Relaxed structures: MnFe6Ge

A uniaxial stress strained MnFe6Ge along [11-20]. Positive strain is tensile. Indices refer to the conventional cell of the ordered crystal (P-6m2). The atoms and the rest of the lattice relaxed, so that the only stress is the imposed one.

MnFe6Ge (P-6m2), spin-polarized, relaxed in PBEsol (doubtful):
{"group": "P-6m2", "cell": {"a": 4.973, "c": 4.015}, "sites": [["Fe", "3j", 0.5048, 0.0095, 0], ["Fe", "3k", 0.339, 0.1695, 0.5], ["Ge", "1d", "1/3", "2/3", 0.5], ["Mn", "1a", 0, 0, 0]]}

MnFe6Ge (P-6m2), +1.2% uniaxial strain along [11-20], spin-polarized, relaxed in r2SCAN:
{"group": "Amm2", "cell": {"a": 4.279, "b": 5.308, "c": 8.592}, "sites": [["Fe", "2a", 0, 0, 0.5466], ["Fe", "2b", 0.5, 0, 0.7917], ["Fe", "4d", 0, 0.2397, 0.7957], ["Fe", "4e", 0.5, 0.2408, 0.5376], ["Ge", "2b", 0.5, 0, 0.2822], ["Mn", "2a", 0, 0, 0.0464]]}

MnFe6Ge (P-6m2), +2.4% uniaxial strain along [11-20], spin-polarized, relaxed in r2SCAN:
{"group": "Amm2", "cell": {"a": 4.25, "b": 5.371, "c": 8.546}, "sites": [["Fe", "2a", 0, 0, 0.5448], ["Fe", "2b", 0.5, 0, 0.7922], ["Fe", "4d", 0, 0.2385, 0.7953], ["Fe", "4e", 0.5, 0.2404, 0.5381], ["Ge", "2b", 0.5, 0, 0.2824], ["Mn", "2a", 0, 0, 0.0469]]}

MnFe6Ge (P-6m2), +2.4% uniaxial strain along [11-20], spin-polarized, relaxed in PBEsol (doubtful):
{"group": "Amm2", "cell": {"a": 4.002, "b": 5.092, "c": 8.563}, "sites": [["Fe", "2a", 0, 0, 0.5062], ["Fe", "2b", 0.5, 0, 0.8283], ["Fe", "4d", 0, 0.2406, 0.749], ["Fe", "4e", 0.5, 0.2442, 0.5839], ["Ge", "2b", 0.5, 0, 0.3309], ["Mn", "2a", 0, 0, 0.0022]]}

MnFe6Ge (P-6m2), +3.6% uniaxial strain along [11-20], spin-polarized, relaxed in r2SCAN:
{"group": "Amm2", "cell": {"a": 4.215, "b": 5.434, "c": 8.494}, "sites": [["Fe", "2a", 0, 0, 0.5427], ["Fe", "2b", 0.5, 0, 0.7928], ["Fe", "4d", 0, 0.2376, 0.7948], ["Fe", "4e", 0.5, 0.2408, 0.5388], ["Ge", "2b", 0.5, 0, 0.2829], ["Mn", "2a", 0, 0, 0.0476]]}

MnFe6Ge (P-6m2), +3.6% uniaxial strain along [11-20], spin-polarized, relaxed in PBEsol (doubtful):
{"group": "Amm2", "cell": {"a": 3.994, "b": 5.151, "c": 8.537}, "sites": [["Fe", "2a", 0, 0, 0.5071], ["Fe", "2b", 0.5, 0, 0.827], ["Fe", "4d", 0, 0.2398, 0.7498], ["Fe", "4e", 0.5, 0.2436, 0.5833], ["Ge", "2b", 0.5, 0, 0.3296], ["Mn", "2a", 0, 0, 0.0034]]}

MnFe6Ge (P-6m2), +3.6% uniaxial strain along [11-20], other dimensions held, spin-polarized, relaxed in r2SCAN:
{"group": "Amm2", "cell": {"a": 4.267, "b": 5.434, "c": 9.085}, "sites": [["Fe", "2a", 0, 0, 0.5569], ["Fe", "2b", 0.5, 0, 0.7909], ["Fe", "4d", 0, 0.242, 0.7998], ["Fe", "4e", 0.5, 0.2318, 0.533], ["Ge", "2b", 0.5, 0, 0.2717], ["Mn", "2a", 0, 0, 0.0482]]}

MnFe6Ge (P-6m2), +3.6% uniaxial strain along [11-20], other dimensions held, spin-polarized, relaxed in PBEsol (doubtful):
{"group": "Amm2", "cell": {"a": 4.015, "b": 5.151, "c": 8.613}, "sites": [["Fe", "2a", 0, 0, 0.5072], ["Fe", "2b", 0.5, 0, 0.8269], ["Fe", "4d", 0, 0.2395, 0.7491], ["Fe", "4e", 0.5, 0.2427, 0.584], ["Ge", "2b", 0.5, 0, 0.3303], ["Mn", "2a", 0, 0, 0.0027]]}
